Magnetic moments of Mg16Tb2Mn7 (Amm2)

The starting structure is that of Dy2Pt7In16 (Cmmm), with Dy replaced by Tb, Pt replaced by Mn, and In replaced by Mg.

Method
VASP relaxed the atoms and the lattice in PBE, with PBE PAW potentials (Mg, Mn_pv, Tb_3), a 520 eV cutoff, Gaussian smearing of 0.1 eV and 3×3×6 k-points along the computed cell's own vectors. The spins are collinear and spin–orbit coupling is left out, so no moment has an orbital part. An atom's moment is the part within a sphere round it, so the atoms' moments needn't add up to the cell's. In a test, such moments on V to Ni lay typically 0.2 to 0.4 μB from measured ordered moments. In a test, a search of spin orders like the one below ended with antiparallel spins for three in four known antiferromagnets, and with parallel ones for seven in eight ferromagnets.

Computing times, on virtual CPUs of a shared server
Method | k-points | Work | Runs | Total CPU time
PBE (VASP) | 3×3×6 | 1 cell of 25 atoms, relaxed | 15 | 17 h
A total includes any relaxation, mostly from another method's geometry, and further runs for band edges, spin states, other properties or references, whose cells and meshes can differ.

A machine-learned potential finds that the relaxed structure, once disturbed, distorts and gains about 8 meV per atom or more. The atoms moved far, or the cell changed much in shape, as it relaxed. So its bonds may not be those of the starting structure. The 4f electrons of Tb are frozen in the core, as in Tb³⁺, so no computed moment includes theirs. By Hund's rules the free ion has 9 μB, from spin and orbit together, and a crystal's field can lower that. The PBE formation energy is against the pure elements, each relaxed by the same method, and has no fitted corrections. In a test on known compounds, such values lay typically 0.05 eV per atom from measured enthalpies, and over 0.18 in one case of ten.

Structure
The crystal is orthorhombic (Amm2). Its 25-atom cell in extended XYZ format, in Å:
25
Lattice="7.1674 -7.6802 0 7.1674 7.6802 0 0 0 4.8204" pbc="T T T"
Mg 5.683 0.09 0
Mg 8.652 0.09 0
Mg 4.48 -1.571 2.41
Mg 9.756 1.37 2.41
Mg 4.578 1.37 2.41
Mg 9.855 -1.571 2.41
Mg 5.597 -2.899 0
Mg 8.85 3.088 0
Mg 5.485 3.088 0
Mg 8.738 -2.899 0
Mg 4.787 -4.522 2.41
Mg 8.825 4.707 2.41
Mg 5.51 4.707 2.41
Mg 9.548 -4.522 2.41
Mg 7.167 5.996 0
Mg 7.167 -5.543 0
Mn 7.167 -0.578 2.41
Mn 7.167 -3.084 2.41
Mn 7.167 2.082 2.41
Mn 2.923 -1.236 0
Mn 11.393 1.386 0
Mn 2.942 1.386 0
Mn 11.412 -1.236 0
Tb 1.643 0.15 2.41
Tb 12.692 0.15 2.41

Spin moments in μB, without the 4f electrons of Tb, in the same order of atoms:
PBE: 0.01 0.01 0.02 −0.01 −0.01 0.02 0.00 −0.02 −0.02 0.00 −0.02 0.01 0.01 −0.02 0.02 −0.02 −3.39 3.47 3.66 −3.56 3.55 3.55 −3.56 −0.02 −0.02

Results
Property | Method and value
Net spin moment of the 25-atom cell, without the 4f electrons of Tb | PBE gives 3.83 μB
Formation energy | PBE gives 0.257 eV/atom
Volume | PBE gives 21.23 Å³ per atom

In PBE the state given has antiparallel spins that don't cancel, and no gap or one of under 0.1 eV. Its spins started with sizes of 4 μB on Mn. The crystal was first relaxed from a start with parallel spins, and two other patterns of signs were then tried at that geometry. The lower lay 8 meV per atom of Mn below the first state, so it was relaxed in its turn and is the one given. The first had parallel spins, with a net moment of 25.15 μB for this cell. So small a difference leaves the true order open. The relaxation kept the symmetry of the atoms and their starting spins. Any distortions of under 0.02 Å were then averaged out. The crystal started in the space group Cmmm and ended in Amm2. That change may belong to this one state at 0 K, and need not be seen in a sample.

As the formation energy is positive, the crystal is unstable against its elements in this method.